CsNaS (P42/mmc)

CsNaS was built from CsRbS (P42/mmc) by replacing Rb by Na.

Method
Structure relaxed by HSE06 in the program VASP. Also run on that structure: mBJ (VASP). Relaxed separately: r2SCAN (VASP) and the machine-learned potential PET-OMAD-S.

Computing times, on virtual CPUs of a shared AMD EPYC server
Method | k-points | One run
HSE06 (VASP) | 3×3×2 | 6.8 min on 1 CPU
r2SCAN (VASP) | 5×5×3 | 1.8 min on 1 CPU
mBJ (VASP) | 5×5×3 | 3 min on 1 CPU
M08-SO (VASP) | 3×3×2 | 2.7 min on 2 CPUs
PET-OMAD-S | n/a | under 1 s on 1 CPU
One run is the wall time to compute the 6-atom cell from scratch, at fixed geometry with those k-points, plus any analysis of its bands, orbitals and charges, which differs between methods. Semilocal runs correct the energies, forces and stresses of HSE06 (VASP) for a coarse k-mesh, and a single run's time leaves them out.

A machine-learned potential finds that this structure, once disturbed, distorts and gains at least 113 meV per atom. The formation energy's elemental references include the S8 molecule. The HSE06 k-mesh is coarse, which can put its gap about 0.05 eV off.

Structure
The crystal is tetragonal (P42/mmc). Its primitive cell in POSCAR format:
CsNaS
1.0
5.3968 0 0
0 5.3968 0
0 0 7.572
S Na Cs
2 2 2
Direct
0 0.5 0
0.5 0 0.5
0.5 0.5 0.25
0.5 0.5 0.75
0 0 0.25
0 0 0.75

Properties
Property | HSE06 | r2SCAN | PET-OMAD-S | mBJ
Band gap (eV) | 2.01 | 1.49 | n/a | 3.68
Formation energy (eV/atom) | −0.900 | −1.016 | −0.881 | n/a
Volume per atom (Å³) | 36.76 | 37.01 | 35.40 | n/a
Harmonic-mean electron mass (m_e) | n/a | 0.354 | n/a | 0.517
Harmonic-mean hole mass (m_e) | n/a | 1.95 | n/a | 2.34
Highest TO phonon at Γ (cm⁻¹) | n/a | n/a | 209 | n/a

In HSE06 the gap is indirect.

Stability
At 0 K, PBEsol in the program VASP finds it unstable, with imaginary vibration at the zone centre (down to 106i cm⁻¹).